Relaxed structures: Cd2Hg2SSe3

In Cd2Hg2SSe3, one Se atom in 12 (next to 3 Cd and 1 Hg) was replaced by P, Br or Te. All runs used one cell of 32 atoms, in which the atoms and the lattice relaxed.

P substituting for Se (next to 3 Cd and 1 Hg) in Cd2Hg2SSe3 (R3m), 1 in 12, relaxed in r2SCAN (VASP):
{"group": "R3m", "cell": {"a": 8.57, "c": 42.391}, "sites": [["Cd", "3a", 0, 0, 0.4973], ["Cd", "3a", 0, 0, 0.7516], ["Cd", "9b", 0.0108, 0.5054, 0.7518], ["Cd", "9b", 0.1671, 0.3341, 0.8296], ["Hg", "3a", 0, 0, 0.0105], ["Hg", "3a", 0, 0, 0.2504], ["Hg", "9b", 0.1678, 0.3356, 0.5827], ["Hg", "9b", 0.1705, 0.3409, 0.3342], ["P", "3a", 0, 0, 0.0672], ["S", "3a", 0, 0, 0.812], ["S", "9b", 0.1677, 0.3353, 0.1459], ["Se", "3a", 0, 0, 0.3126], ["Se", "3a", 0, 0, 0.5604], ["Se", "9b", 0.0023, 0.5012, 0.0638], ["Se", "9b", 0.1674, 0.3347, 0.8927], ["Se", "9b", 0.1717, 0.3434, 0.6452]]}

P substituting for Se (next to 3 Cd and 1 Hg) in Cd2Hg2SSe3 (R3m), 1 in 12, relaxed in PBEsol (VASP):
{"group": "R3m", "cell": {"a": 8.51, "c": 42.011}, "sites": [["Cd", "3a", 0, 0, 0.4971], ["Cd", "3a", 0, 0, 0.7517], ["Cd", "9b", 0.0117, 0.5059, 0.7519], ["Cd", "9b", 0.167, 0.334, 0.8296], ["Hg", "3a", 0, 0, 0.0096], ["Hg", "3a", 0, 0, 0.2499], ["Hg", "9b", 0.1676, 0.3351, 0.5827], ["Hg", "9b", 0.1697, 0.3395, 0.3344], ["P", "3a", 0, 0, 0.0668], ["S", "3a", 0, 0, 0.8121], ["S", "9b", 0.1675, 0.3351, 0.1459], ["Se", "3a", 0, 0, 0.3124], ["Se", "3a", 0, 0, 0.5603], ["Se", "9b", 0.0027, 0.5014, 0.064], ["Se", "9b", 0.1671, 0.3343, 0.8928], ["Se", "9b", 0.1713, 0.3426, 0.6454]]}

Br substituting for Se (next to 3 Cd and 1 Hg) in Cd2Hg2SSe3 (R3m), 1 in 12, relaxed in r2SCAN (VASP):
{"group": "R3m", "cell": {"a": 8.693, "c": 42.548}, "sites": [["Br", "3a", 0, 0, 0.9334], ["Cd", "3a", 0, 0, 0.2461], ["Cd", "3a", 0, 0, 0.502], ["Cd", "9b", 0.0221, 0.511, 0.245], ["Cd", "9b", 0.168, 0.3359, 0.8352], ["Hg", "3a", 0, 0, 0.0145], ["Hg", "3a", 0, 0, 0.7551], ["Hg", "9b", 0.1687, 0.3375, 0.0838], ["Hg", "9b", 0.1731, 0.3461, 0.3326], ["S", "3a", 0, 0, 0.1864], ["S", "9b", 0.1673, 0.3345, 0.5192], ["Se", "3a", 0, 0, 0.4398], ["Se", "3a", 0, 0, 0.6901], ["Se", "9b", 0.0024, 0.5012, 0.9353], ["Se", "9b", 0.1689, 0.3379, 0.7727], ["Se", "9b", 0.1718, 0.3437, 0.0204]]}

Br substituting for Se (next to 3 Cd and 1 Hg) in Cd2Hg2SSe3 (R3m), 1 in 12, relaxed in PBEsol (VASP):
{"group": "R3m", "cell": {"a": 8.62, "c": 42.203}, "sites": [["Br", "3a", 0, 0, 0.0662], ["Cd", "3a", 0, 0, 0.4978], ["Cd", "3a", 0, 0, 0.7542], ["Cd", "9b", 0.0022, 0.5011, 0.498], ["Cd", "9b", 0.1772, 0.3544, 0.0883], ["Hg", "3a", 0, 0, 0.246], ["Hg", "3a", 0, 0, 0.9863], ["Hg", "9b", 0.0031, 0.5016, 0.2492], ["Hg", "9b", 0.0111, 0.5055, 0.0009], ["S", "3a", 0, 0, 0.8138], ["S", "9b", 0.0013, 0.5006, 0.8142], ["Se", "3a", 0, 0, 0.3103], ["Se", "3a", 0, 0, 0.5601], ["Se", "9b", 0.0034, 0.5017, 0.5606], ["Se", "9b", 0.0107, 0.5054, 0.3127], ["Se", "9b", 0.1681, 0.3362, 0.3979]]}

Te substituting for Se (next to 3 Cd and 1 Hg) in Cd2Hg2SSe3 (R3m), 1 in 12, relaxed in r2SCAN (VASP):
{"group": "R3m", "cell": {"a": 8.667, "c": 42.45}, "sites": [["Cd", "3a", 0, 0, 0.4981], ["Cd", "3a", 0, 0, 0.7529], ["Cd", "9b", 0.0003, 0.5001, 0.4972], ["Cd", "9b", 0.1727, 0.3453, 0.0872], ["Hg", "3a", 0, 0, 0.2489], ["Hg", "3a", 0, 0, 0.9976], ["Hg", "9b", 0.0001, 0.5001, 0.2486], ["Hg", "9b", 0.0012, 0.5006, 0.0013], ["S", "3a", 0, 0, 0.8131], ["S", "9b", 0.1675, 0.3351, 0.1473], ["Se", "3a", 0, 0, 0.3121], ["Se", "3a", 0, 0, 0.5604], ["Se", "9b", 0.0039, 0.502, 0.3115], ["Se", "9b", 0.1667, 0.3334, 0.8934], ["Se", "9b", 0.1672, 0.3344, 0.3979], ["Te", "3a", 0, 0, 0.0636]]}

Te substituting for Se (next to 3 Cd and 1 Hg) in Cd2Hg2SSe3 (R3m), 1 in 12, relaxed in PBEsol (VASP):
{"group": "R3m", "cell": {"a": 8.6, "c": 42.103}, "sites": [["Cd", "3a", 0, 0, 0.498], ["Cd", "3a", 0, 0, 0.753], ["Cd", "9b", 0.0003, 0.5001, 0.4971], ["Cd", "9b", 0.1728, 0.3455, 0.0873], ["Hg", "3a", 0, 0, 0.2489], ["Hg", "3a", 0, 0, 0.9978], ["Hg", "9b", 0, 0.5, 0.2486], ["Hg", "9b", 0.001, 0.5005, 0.0013], ["S", "3a", 0, 0, 0.8132], ["S", "9b", 0.1675, 0.335, 0.1473], ["Se", "3a", 0, 0, 0.3121], ["Se", "3a", 0, 0, 0.5604], ["Se", "9b", 0.0037, 0.5018, 0.3115], ["Se", "9b", 0.1668, 0.3335, 0.8934], ["Se", "9b", 0.1673, 0.3345, 0.3978], ["Te", "3a", 0, 0, 0.0637]]}
